Crystal record: Be2Pb3S3Se2 (R-3m)

This crystal was built from Mg2Pb3S3Se2 (R-3m; itself made from PbS by substitution) by replacing Mg by Be.

Method
We optimised the atoms and lattice with plane-wave r2SCAN, keeping the symmetry. For comparison we relaxed it with the hybrid HSE06, PBEsol and r2SCAN+SOC.

Computing times, on virtual CPUs of a shared AMD EPYC server
Method | k-points | One run
r2SCAN | 9×9×9 | 1.7 min on 1 CPU
PBEsol | 9×9×9 | 56 s on 1 CPU
r2SCAN+SOC | 9×9×9 | 1.8 min on 2 CPUs
HSE06 | 9×9×9 | 42 s on 16 CPUs
HISS | 9×9×9 | 42 s on 16 CPUs
One run is the wall time to compute the 10-atom cell from scratch, at fixed geometry with those k-points, plus any analysis of its bands, orbitals and charges, which differs between methods.

A machine-learned potential finds that this structure, once disturbed, distorts and gains at least 205 meV per atom. The formation energy's elemental references include the S8 molecule. HSE06 tends to make a metal's bands too wide and its moments too large, so a GGA is often nearer to measurement. The density of states is a broadened average over interpolated bands, and can be 20% or more from the value at the Fermi level itself.

Structure
The crystal is trigonal (R-3m). Its primitive cell in extended XYZ format, in Å:
10
Lattice="-3.8374 0 0 1.9187 -3.3233 0 1.9187 1.1078 16.8061" pbc="T T T"
Be 1.919 -1.108 13.64
Be -1.919 -1.108 3.167
S 1.919 -1.108 8.403
S 0 -2.216 1.946
S 0 0 14.86
Se 0 -2.216 12.396
Se 0 0 4.41
Pb 0 0 10.285
Pb 0 -2.216 6.521
Pb 0 0 0

Stability
At 0 K, r2SCAN finds it unstable, with imaginary vibration at the zone centre (down to 219i cm⁻¹).

Properties
Property | r2SCAN | HSE06 | PBEsol | r2SCAN+SOC
Formation energy (eV/atom) | −0.448 | −0.372 | −0.387 | −0.382
Volume per atom (Å³) | 21.43 | 21.22 | 20.55 | 21.30
Density of states at E_F (states/eV per atom) | 0.07 | 0.05 | 0.14 | 0.11
Highest phonon at Γ (cm⁻¹) | 363 | n/a | 349 | n/a

It has no band gap in r2SCAN. It has none in HSE06 or HISS either.